Relaxed structures: In4Ga3PAs6

One point defect at a time was put into In4Ga3PAs6: In-on-Ga antisite (site 1 of 3); As-on-Ga antisite (site 2 of 3); As interstitial. The perfect cell has 28 atoms. Its lattice was held, and the atoms relaxed.

A neutral In-on-Ga antisite (site 1 of 3) in In4Ga3PAs6 (P1), 28-atom cell, relaxed in r2SCAN:
28
Lattice="6.8996 2.0794 -0.0104 0 8.3175 0 -1.2731 -4.1587 12.4474" pbc="T T T"
As 6.761 2.095 0.04
As 6.829 6.225 0.164
Ga 4.337 2.099 0.322
Ga 4.371 6.218 0.347
As 3.796 8.318 1.527
As 3.667 4.157 1.562
In 1.281 0.002 2.238
Ga 1.286 4.156 2.227
As 0.701 2.182 3.562
As 0.728 6.135 3.569
In 4.996 4.183 3.836
In 5.031 8.292 3.843
As 4.431 2.077 5.257
As 4.407 6.238 5.313
In 1.898 2.099 5.906
In 1.881 6.219 5.933
P 1.296 0.009 7.26
P 1.302 4.149 7.308
In 5.668 2.086 7.552
In 5.673 6.233 7.598
As 4.875 0.016 8.913
As 4.882 4.143 8.935
Ga 2.463 0.007 9.324
Ga 2.472 4.152 9.359
As 1.923 -2.073 10.592
As 1.935 2.072 10.619
In -0.654 -2.055 11.149
In -0.657 2.059 11.18

A neutral In-on-Ga antisite (site 1 of 3) in In4Ga3PAs6 (P1), 28-atom cell, relaxed in PBEsol:
28
Lattice="6.8793 2.0731 -0.0104 -0.0003 8.2933 0.0002 -1.2695 -4.1462 12.4168" pbc="T T T"
As 6.744 2.089 0.043
As 6.81 6.207 0.166
Ga 4.324 2.094 0.321
Ga 4.358 6.199 0.345
As 3.783 8.293 1.522
As 3.657 4.145 1.558
In 1.277 0.002 2.237
Ga 1.284 4.144 2.225
As 0.697 2.174 3.559
As 0.724 6.118 3.566
In 4.979 4.171 3.825
In 5.013 8.267 3.831
As 4.416 2.071 5.244
As 4.392 6.22 5.301
In 1.89 2.092 5.895
In 1.873 6.201 5.923
P 1.291 0.009 7.238
P 1.298 4.137 7.288
In 5.655 2.081 7.529
In 5.661 6.215 7.578
As 4.862 0.017 8.891
As 4.869 4.131 8.914
Ga 2.452 0.007 9.298
Ga 2.462 4.14 9.334
As 1.917 -2.066 10.563
As 1.928 2.065 10.591
In -0.649 -2.048 11.12
In -0.652 2.053 11.152

A neutral As-on-Ga antisite (site 2 of 3) in In4Ga3PAs6 (P1), 28-atom cell, relaxed in r2SCAN:
28
Lattice="6.8996 2.0794 -0.0104 0 8.3175 0 -1.2731 -4.1587 12.4474" pbc="T T T"
As 6.762 2.061 0.204
As 6.79 6.242 0.155
Ga 4.313 2.035 0.42
Ga 4.332 6.246 0.39
As 3.651 4.154 1.558
As 3.649 8.292 1.627
Ga 1.263 -0.01 2.233
Ga 1.269 4.165 2.192
As 0.735 2.095 3.444
As 0.733 6.222 3.47
In 5.034 4.165 3.806
In 5.037 8.303 3.857
As 4.454 2.091 5.268
As 4.447 6.222 5.294
In 1.907 2.131 5.808
In 1.895 6.228 5.841
P 1.303 0.036 7.125
P 1.327 4.166 7.253
In 5.701 2.133 7.556
In 5.704 6.227 7.575
As 4.995 0.027 8.923
As 4.892 4.174 8.956
As 2.468 -0.009 9.318
Ga 2.47 4.157 9.332
As 1.894 -2.217 10.704
As 1.908 2.174 10.662
In -0.675 2.095 11.216
In -0.678 -2.111 11.25

A neutral As-on-Ga antisite (site 2 of 3) in In4Ga3PAs6 (P1), 28-atom cell, relaxed in PBEsol:
28
Lattice="6.8793 2.0731 -0.0104 -0.0003 8.2933 0.0002 -1.2695 -4.1462 12.4168" pbc="T T T"
As 6.747 2.057 0.204
As 6.773 6.225 0.159
Ga 4.302 2.04 0.412
Ga 4.32 6.228 0.386
As 3.641 4.144 1.556
As 3.638 8.273 1.611
Ga 1.26 -0.008 2.233
Ga 1.266 4.153 2.198
As 0.733 2.086 3.448
As 0.73 6.207 3.468
In 5.018 4.151 3.796
In 5.019 8.281 3.839
As 4.444 2.082 5.257
As 4.431 6.206 5.276
In 1.904 2.116 5.805
In 1.888 6.206 5.831
P 1.302 0.027 7.122
P 1.319 4.149 7.228
In 5.687 2.123 7.541
In 5.688 6.205 7.551
As 4.979 0.02 8.9
As 4.878 4.16 8.934
As 2.46 -0.008 9.297
Ga 2.459 4.145 9.299
As 1.897 2.164 10.631
As 1.886 -2.196 10.662
In -0.677 -2.1 11.222
In -0.675 2.09 11.19

A neutral As interstitial in In4Ga3PAs6 (P1), 28-atom cell, spin-polarized, relaxed in r2SCAN:
29
Lattice="6.8996 2.0794 -0.0104 0 8.3175 0 -1.2731 -4.1587 12.4474" pbc="T T T"
As 6.809 2.177 0.174
Ga 4.433 6.44 0.214
Ga 4.349 2.171 0.361
As 3.751 4.392 1.324
As 3.698 8.396 1.539
Ga 1.302 4.421 1.844
Ga 1.292 -0.02 2.191
As 1.944 2.496 3.02
As 0.747 6.222 3.408
In 4.619 4.138 3.788
In 5.031 8.393 3.805
As 0.222 1.296 4.117
As 4.421 6.295 5.218
As 4.334 2.043 5.391
In 1.891 6.222 5.822
In 1.853 1.9 6.156
P 1.295 4.157 7.214
P 1.272 -0.183 7.429
In 5.669 6.271 7.504
In 5.653 2.049 7.638
As 4.892 4.218 8.861
As 4.876 -0.037 8.965
Ga 2.485 4.209 9.262
Ga 2.483 -0.044 9.419
As 1.964 2.148 10.522
As 1.954 -2.103 10.643
In -0.608 2.293 11.063
In -0.622 -2.033 11.176
As 5.56 2.256 12.335

A neutral As interstitial in In4Ga3PAs6 (P1), 28-atom cell, spin-polarized, relaxed in PBEsol:
29
Lattice="6.8793 2.0731 -0.0104 -0.0003 8.2933 0.0002 -1.2695 -4.1462 12.4168" pbc="T T T"
As 6.773 2.167 0.157
Ga 4.406 6.404 0.211
Ga 4.32 2.162 0.363
As 3.696 4.362 1.327
As 3.689 8.368 1.536
Ga 1.264 4.336 1.905
Ga 1.288 -0.058 2.148
As 1.997 2.399 3.054
As 0.733 6.193 3.412
In 4.685 4.205 3.738
In 5.006 8.416 3.807
As 0.216 1.171 4.133
As 4.419 6.314 5.211
As 4.325 2.118 5.348
In 1.89 6.224 5.804
In 1.857 1.937 6.134
P 1.286 4.172 7.193
P 1.278 -0.156 7.39
In 5.653 6.261 7.499
In 5.647 2.062 7.594
As 4.881 4.204 8.848
As 4.861 -0.013 8.928
Ga 2.474 4.2 9.236
Ga 2.47 -0.032 9.39
As 1.945 2.143 10.493
As 1.947 -2.092 10.607
In -0.62 -2.032 11.133
In -0.615 2.264 11.054
As 5.538 2.222 12.333
